Computed properties of Fe12Ga2SiGe (I4/mmm)

This crystal was derived from Fe6GaSi (P4/mmm) by replacing 50% of the Si by Ge in an ordered pattern.

PBEsol: plane-wave DFT (VASP), gave the structure
MACE-MPA-0: machine-learned potential, relaxed for itself
r2SCAN: meta-GGA DFT (VASP), at the PBEsol geometry

Computing times, on virtual CPUs of a shared Intel Xeon server
Method | k-points | One run
PBEsol (VASP) | 6×6×6 | not given
r2SCAN (VASP) | 6×6×6 | not given
MACE-MPA-0 | n/a | under 1 s on 1 CPU
PBEsol+DMFT (w2dynamics) | 6×6×6 | 9.5 min on 16 CPUs
One run is the wall time to compute the 16-atom cell from scratch, at fixed geometry with those k-points, plus any analysis of its bands, orbitals and charges, which differs between methods. DMFT's k-points and times are for primitive cells, which can have fewer atoms, and one run covers its bands and all the iterations of its loop.

The anisotropy is the energy with the spins across an axis, as a mean over such directions, less that with them along it. Here that axis is the crystal's main axis of symmetry. It is the spin-orbit part alone, with no dipolar or shape energy, for a perfectly ordered crystal at 0 K, from the magnetic force theorem on a finer k-mesh than the one listed (in the first method, 12×12×12). In tests on 17 metals, PBEsol gave the measured sign for 16, but came within a factor of two for only 10. The spins were started parallel, and another order may lie lower.

Property | Method and value
Formation energy (eV/atom) | PBEsol gives −0.203, MACE-MPA-0 gives −0.153
Spin moment per atom (μB) | PBEsol gives 1.37, r2SCAN gives 1.71
Volume per atom (Å³) | PBEsol gives 11.14, MACE-MPA-0 gives 11.94
Magnetocrystalline anisotropy (positive for an easy axis), in meV/atom | PBEsol gives −0.002

It has no band gap in PBEsol, and the states at the Fermi level are mainly Fe d. Dynamical mean-field theory (PBEsol+DMFT in w2dynamics; U = 6.6 eV and J = 0.82 eV on Fe d) describes the paramagnet at 600 K. Such results depend on U and J. The paramagnet is a bad metal, in which d electrons of Fe scatter too strongly to form quasiparticles, so it has no mass enhancement. It has unscreened d moments of up to 2.4 μB.

At 0 K, MACE-MPA-0 finds no imaginary vibration in a supercell of 64 atoms.

{"space_group": "I4/mmm (No. 139)", "abc_angstrom": [5.626, 5.626, 11.258], "angles": [90, 90, 90], "sites": [["Ge", "2a", 0, 0, 0], ["Si", "2b", 0, 0, 0.5], ["Fe", "4c", 0, 0.5, 0], ["Fe", "4e", 0, 0, 0.2486], ["Fe", "16m", 0.254, 0.254, 0.1217], ["Ga", "4d", 0, 0.5, 0.25]]}